Trigonal Rb2KTaNb2O9 from first principles

Rb2KTaNb2O9 was modelled from KNbO3 (R3m) by replacing 66.7% of the K by Rb in an ordered pattern, then replacing 33.3% of the Nb by Ta in an ordered pattern.

Method
Our DFT code relaxed the cell in PBEsol, with our DFT code's soft PAW datasets, plane waves to 420 eV, Gaussian smearing of 0.02 eV. A copy was also relaxed with the hybrid HSE06 (our DFT code).

Computing times, on virtual CPUs of a shared AMD EPYC server
Method | k-points | One run
PBEsol (our DFT code) | 5×5×4 | 45 s on 1 CPU
r2SCAN (our DFT code) | 5×5×4 | 33 s on 1 CPU
SOGGA11-X (VASP) | 3×3×2 | not given
HSE06 (our DFT code) | 3×3×3 | 90 s on 1 CPU
One run is the wall time to compute the 15-atom cell from scratch, at fixed geometry with those k-points, plus any analysis of its bands, orbitals and charges, which differs between methods. Semilocal runs correct the energies, forces and stresses of HSE06 (our DFT code) for a coarse k-mesh, and a single run's time leaves them out.

A static permittivity above about 25 can be sensitive to the pseudopotential for Ta. Programs then differ by 10 to 40%, and two that agree can share an error. The HSE06 k-mesh is coarse, which can put its gap about 0.05 eV off.

Structure
data_Rb2KTaNb2O9
_symmetry_space_group_name_H-M 'P3m1'
_symmetry_Int_Tables_number 156
_cell_length_a 5.698
_cell_length_b 5.698
_cell_length_c 6.995
_cell_angle_alpha 90
_cell_angle_beta 90
_cell_angle_gamma 120
loop_
_atom_site_label
_atom_site_fract_x
_atom_site_fract_y
_atom_site_fract_z
O1 0.3306 0.1653 0.6511
O2 0.5009 0.0018 0.983
O3 0.1685 0.3369 0.3194
Rb1 0 0 0.9957
Rb2 0.6667 0.3333 0.3292
K1 0.3333 0.6667 0.6672
Ta1 0 0 0.509
Nb1 0.6667 0.3333 0.8415
Nb2 0.3333 0.6667 0.1766

Properties
Property | PBEsol | HSE06
Band gap (eV) | 2.24 | 4.02
Formation energy (eV/atom) | −2.596 | −2.576
Volume per atom (Å³) | 13.11 | 13.30
Mean static permittivity | 43.8 | n/a

In PBEsol the gap is indirect; the valence edge is mainly O p; the conduction edge is mainly Nb d and Ta d. SOGGA11-X typically makes a semiconductor's gap 1.6 eV too wide. The hybrid SOGGA11-X in the program VASP disagrees on the band gap, giving 5.70 eV. N12 in the program VASP disagrees on the mean static permittivity, giving 27.5.

Stability
At 0 K, PBEsol finds no imaginary vibration at the zone centre, though r2SCAN in our DFT code finds almost no stiffness against one strain.